Relaxed structures: Sc4Ru2GaSn

In Sc4Ru2GaSn, one Ga atom in 4 was replaced by Al or Cd. All runs used one cell of 32 atoms, in which the atoms and the lattice relaxed.

Al substituting for Ga in Sc4Ru2GaSn (R-3m), 1 in 4, relaxed in r2SCAN:
{"group": "R-3m", "cell": {"a": 9.364, "c": 23.057}, "sites": [["Al", "3a", 0, 0, 0], ["Ga", "9e", 0, 0.5, 0], ["Ru", "6c", 0, 0, 0.2498], ["Ru", "18h", 0.0029, 0.5014, 0.7494], ["Sc", "6c", 0, 0, 0.1218], ["Sc", "6c", 0, 0, 0.3719], ["Sc", "18h", 0.0004, 0.5002, 0.1209], ["Sc", "18h", 0.0017, 0.5009, 0.372], ["Sn", "3b", 0, 0, 0.5], ["Sn", "9d", 0, 0.5, 0.5]]}

Al substituting for Ga in Sc4Ru2GaSn (R-3m), 1 in 4, relaxed in PBEsol:
{"group": "R-3m", "cell": {"a": 9.287, "c": 22.858}, "sites": [["Al", "3a", 0, 0, 0], ["Ga", "9e", 0, 0.5, 0], ["Ru", "6c", 0, 0, 0.2497], ["Ru", "18h", 0.0029, 0.5014, 0.7494], ["Sc", "6c", 0, 0, 0.1219], ["Sc", "6c", 0, 0, 0.3719], ["Sc", "18h", 0.0003, 0.5002, 0.121], ["Sc", "18h", 0.0019, 0.5009, 0.372], ["Sn", "3b", 0, 0, 0.5], ["Sn", "9d", 0, 0.5, 0.5]]}

Al substituting for Ga in Sc4Ru2GaSn (R-3m), 1 in 4, relaxed in r2SCAN+SOC:
{"group": "R-3m", "cell": {"a": 9.364, "c": 23.054}, "sites": [["Al", "3a", 0, 0, 0], ["Ga", "9e", 0, 0.5, 0], ["Ru", "6c", 0, 0, 0.2498], ["Ru", "18h", 0.0028, 0.5014, 0.7494], ["Sc", "6c", 0, 0, 0.1218], ["Sc", "6c", 0, 0, 0.3719], ["Sc", "18h", 0.0004, 0.5002, 0.121], ["Sc", "18h", 0.0017, 0.5009, 0.372], ["Sn", "3b", 0, 0, 0.5], ["Sn", "9d", 0, 0.5, 0.5]]}

Al substituting for Ga in Sc4Ru2GaSn (R-3m), 1 in 4, relaxed in HSE06:
{"group": "R-3m", "cell": {"a": 9.34, "c": 23.008}, "sites": [["Al", "3a", 0, 0, 0], ["Ga", "9e", 0, 0.5, 0], ["Ru", "6c", 0, 0, 0.2498], ["Ru", "18h", 0.0021, 0.5011, 0.7496], ["Sc", "6c", 0, 0, 0.1216], ["Sc", "6c", 0, 0, 0.3721], ["Sc", "18h", 0.0005, 0.5002, 0.1211], ["Sc", "18h", 0.0011, 0.5006, 0.3721], ["Sn", "3b", 0, 0, 0.5], ["Sn", "9d", 0, 0.5, 0.5]]}

Cd substituting for Ga in Sc4Ru2GaSn (R-3m), 1 in 4, relaxed in r2SCAN:
{"group": "R-3m", "cell": {"a": 9.392, "c": 23.075}, "sites": [["Cd", "3a", 0, 0, 0], ["Ga", "9e", 0, 0.5, 0], ["Ru", "6c", 0, 0, 0.2498], ["Ru", "18h", 0.0006, 0.5003, 0.2496], ["Sc", "6c", 0, 0, 0.1228], ["Sc", "6c", 0, 0, 0.3719], ["Sc", "18h", 0.0002, 0.5001, 0.1211], ["Sc", "18h", 0.0043, 0.5021, 0.3721], ["Sn", "3b", 0, 0, 0.5], ["Sn", "9d", 0, 0.5, 0.5]]}

Cd substituting for Ga in Sc4Ru2GaSn (R-3m), 1 in 4, relaxed in PBEsol:
{"group": "R-3m", "cell": {"a": 9.312, "c": 22.879}, "sites": [["Cd", "3a", 0, 0, 0], ["Ga", "9e", 0, 0.5, 0], ["Ru", "6c", 0, 0, 0.2497], ["Ru", "18h", 0.0004, 0.5002, 0.2496], ["Sc", "6c", 0, 0, 0.1228], ["Sc", "6c", 0, 0, 0.372], ["Sc", "18h", 0.0004, 0.5002, 0.1212], ["Sc", "18h", 0.0043, 0.5021, 0.3721], ["Sn", "3b", 0, 0, 0.5], ["Sn", "9d", 0, 0.5, 0.5]]}

Cd substituting for Ga in Sc4Ru2GaSn (R-3m), 1 in 4, relaxed in r2SCAN+SOC:
{"group": "R-3m", "cell": {"a": 9.392, "c": 23.074}, "sites": [["Cd", "3a", 0, 0, 0], ["Ga", "9e", 0, 0.5, 0], ["Ru", "6c", 0, 0, 0.2498], ["Ru", "18h", 0.0006, 0.5003, 0.2496], ["Sc", "6c", 0, 0, 0.1228], ["Sc", "6c", 0, 0, 0.3719], ["Sc", "18h", 0.0003, 0.5001, 0.1211], ["Sc", "18h", 0.0042, 0.5021, 0.3721], ["Sn", "3b", 0, 0, 0.5], ["Sn", "9d", 0, 0.5, 0.5]]}

Cd substituting for Ga in Sc4Ru2GaSn (R-3m), 1 in 4, relaxed in HSE06:
{"group": "R-3m", "cell": {"a": 9.372, "c": 23.031}, "sites": [["Cd", "3a", 0, 0, 0], ["Ga", "9e", 0, 0.5, 0], ["Ru", "6c", 0, 0, 0.2498], ["Ru", "18h", 0.001, 0.5005, 0.2496], ["Sc", "6c", 0, 0, 0.1229], ["Sc", "6c", 0, 0, 0.372], ["Sc", "18h", 0, 0.5, 0.8788], ["Sc", "18h", 0.0042, 0.5021, 0.3722], ["Sn", "3b", 0, 0, 0.5], ["Sn", "9d", 0, 0.5, 0.5]]}
